Relaxed structures: LaAu10Ag2

In LaAu10Ag2, one Au atom in 20 (site 5 of 6) was replaced by Ni or Cd. All runs used one cell of 26 atoms, in which the atoms and the lattice relaxed.

Ni substituting for Au (site 5 of 6) in LaAu10Ag2 (P-1), 1 in 20, relaxed in r2SCAN (doubtful: the cells may differ in a second way, such as a distortion that only some of them made, so their differences needn't come from the stated change):
26
Lattice="-2.7246 -0.0828 -6.6856 -2.768 6.6702 0.1019 8.3765 -0.0704 -6.772" pbc="T T T"
Au 5.647 2.086 -11.131
Au 2.837 4.176 -11.147
Ag 4.163 -0.105 -10.074
Ag 4.174 6.36 -9.934
Au 2.705 2.297 -9.052
Au -0.162 4.246 -9.131
Au 0.014 1.558 -8.287
Au 5.598 1.301 -8.238
Au 2.554 5.079 -8.019
Au -2.691 5.386 -7.937
Au 4.263 3.289 -6.832
La 2.816 0.001 -6.708
Au -3.972 3.171 -6.718
La 5.537 6.51 -6.738
Au -1.156 3.444 -6.632
Au 1.596 2.934 -6.253
Au -0.221 1.16 -5.364
Au 5.597 1.33 -5.387
Au 2.832 5.139 -5.175
Au -2.771 5.045 -5.063
Ni 3.429 2.584 -4.275
Au 0.065 4.41 -4.216
Ag 1.392 0.069 -3.427
Ag 4.125 0.1 -3.445
Au -0.072 2.202 -2.389
Au -2.551 4.263 -2.318

Ni substituting for Au (site 5 of 6) in LaAu10Ag2 (P-1), 1 in 20, relaxed in PBEsol (doubtful: the cells may differ in a second way, such as a distortion that only some of them made, so their differences needn't come from the stated change):
26
Lattice="-2.7205 -0.0368 -6.5755 -2.7668 6.6185 0.0562 8.2869 -0.0613 -6.6286" pbc="T T T"
Au 5.556 2.155 -10.897
Au 2.726 4.204 -10.889
Ag 4.129 -0.073 -9.886
Ag 4.123 6.411 -9.791
Au -0.12 4.22 -8.988
Au 2.709 2.255 -8.913
Au 5.537 1.32 -8.053
Au 0.021 1.532 -8.133
Au 2.584 5.062 -7.946
Au -2.74 5.311 -7.903
Au 4.184 3.263 -6.669
La 2.764 0.025 -6.563
Au -4.037 3.24 -6.583
Au -1.263 3.395 -6.577
La 5.481 6.492 -6.614
Au 1.497 3.039 -6.306
Au -0.187 1.274 -5.221
Au 5.536 1.35 -5.227
Au 2.767 5.109 -5.116
Au -2.766 5.103 -5.047
Ni 3.255 2.45 -4.24
Au 0.004 4.333 -4.191
Ag 4.104 0.029 -3.363
Ag 1.4 0.098 -3.385
Au -0.036 2.242 -2.315
Au -2.622 4.273 -2.309

Ni substituting for Au (site 5 of 6) in LaAu10Ag2 (P-1), 1 in 20, relaxed in HSE06 (doubtful: the cells may differ in a second way, such as a distortion that only some of them made, so their differences needn't come from the stated change):
26
Lattice="-2.7387 -0.0258 -6.7146 -2.7913 6.6639 0.0493 8.3828 -0.0433 -6.7859" pbc="T T T"
Au 5.627 2.212 -11.165
Au 2.797 4.251 -11.161
Ag 4.184 6.515 -10.051
Ag 1.397 6.61 -10.036
Au -0.057 4.23 -9.166
Au 2.694 2.313 -9.127
Au 0.024 1.497 -8.271
Au 5.618 1.355 -8.233
Au 2.691 5.162 -8.11
Au -2.752 5.306 -8.119
Au 4.216 3.265 -6.813
La 5.585 6.566 -6.768
La 2.8 0.079 -6.693
Au -1.294 3.404 -6.728
Au 1.492 3.14 -6.533
Au -0.122 1.348 -5.297
Au 5.613 1.359 -5.341
Au 2.828 5.128 -5.209
Au -2.78 5.173 -5.185
Ni 3.289 2.462 -4.39
Au 0.019 4.355 -4.338
Ag 4.154 0.017 -3.44
Ag 1.41 0.074 -3.436
Au -0.02 2.291 -2.346
Au -2.731 4.298 -2.345
Au -1.357 3.318 -0.008

Cd substituting for Au (site 5 of 6) in LaAu10Ag2 (P-1), 1 in 20, relaxed in r2SCAN:
26
Lattice="-2.7602 -0.007 -6.7722 -2.7491 6.7015 0.0026 8.3137 0.025 -6.7859" pbc="T T T"
Au 5.542 2.311 -11.214
Au 2.819 4.401 -11.195
Ag 4.162 0.021 -10.198
Au 2.755 2.323 -9.155
Au 0.041 4.452 -9.066
Au 2.788 5.276 -8.276
Au 0.016 1.384 -8.196
Au 5.537 1.432 -8.247
Au -2.731 5.244 -8.242
Au -1.365 3.321 -6.755
Au 1.422 3.33 -6.752
Au 4.169 3.378 -6.798
Au 6.938 3.364 -6.795
La 0.023 6.679 -6.812
Au 2.792 5.35 -5.385
Au 0.048 1.424 -5.288
Au 5.5 1.472 -5.317
Au -2.741 5.275 -5.325
Au 0.029 4.389 -4.407
Cd 2.776 2.482 -4.287
Ag -4.128 6.695 -3.391
Ag -1.355 6.692 -3.377
Ag 1.395 6.711 -3.409
Au -0.001 2.307 -2.368
Au -2.741 4.361 -2.393
La -2.748 6.68 -0.017

Cd substituting for Au (site 5 of 6) in LaAu10Ag2 (P-1), 1 in 20, relaxed in PBEsol:
26
Lattice="-2.7271 -0.0067 -6.6653 -2.7265 6.6479 0.0065 8.2398 0.0185 -6.6894" pbc="T T T"
Au 5.504 2.304 -11.029
Au 2.803 4.35 -11.004
Ag 4.135 0.015 -10.037
Au 2.752 2.31 -9.017
Au 0.038 4.388 -8.971
Au 0.024 1.385 -8.076
Au 5.494 1.427 -8.128
Au -2.707 5.203 -8.119
Au 2.77 5.229 -8.146
Au -1.349 3.306 -6.658
Au 1.403 3.315 -6.662
Au 4.135 3.347 -6.688
Au 6.874 3.341 -6.689
La 0.028 6.599 -6.716
La 5.512 6.645 -6.698
Au 2.764 5.281 -5.275
Au 0.034 1.423 -5.206
Au 5.473 1.451 -5.24
Au -2.711 5.231 -5.231
Cd 2.755 2.423 -4.25
Au 0.024 4.344 -4.325
Ag 4.11 0.013 -3.358
Ag -1.361 -0.004 -3.335
Ag -1.346 6.647 -3.323
Au -2.717 4.32 -2.361
Au -0.009 2.304 -2.334

Cd substituting for Au (site 5 of 6) in LaAu10Ag2 (P-1), 1 in 20, relaxed in HSE06:
26
Lattice="-2.7602 -0.0112 -6.8063 -2.7433 6.7198 0.0043 8.298 0.024 -6.8137" pbc="T T T"
Au 5.528 2.335 -11.262
Au 2.813 4.392 -11.239
Ag 4.153 0.016 -10.239
Au 2.758 2.342 -9.187
Au 0.041 4.429 -9.126
Au 5.526 1.445 -8.285
Au -2.734 5.257 -8.282
Au 2.783 5.29 -8.305
Au 0.014 1.397 -8.242
La 0.02 6.678 -6.852
Au -1.367 3.334 -6.794
Au 1.41 3.347 -6.79
Au 4.162 3.387 -6.819
Au 6.924 3.38 -6.816
Au 2.784 5.351 -5.391
Au 0.031 1.43 -5.318
Au 5.505 1.471 -5.341
Au -2.737 5.282 -5.341
Au 0.022 4.386 -4.426
Cd 2.766 2.474 -4.335
Ag -4.123 6.713 -3.402
Ag -1.357 6.715 -3.388
Ag 1.398 6.729 -3.414
Au -0.011 2.333 -2.372
Au -2.735 4.357 -2.398
La -2.743 6.697 -0.014
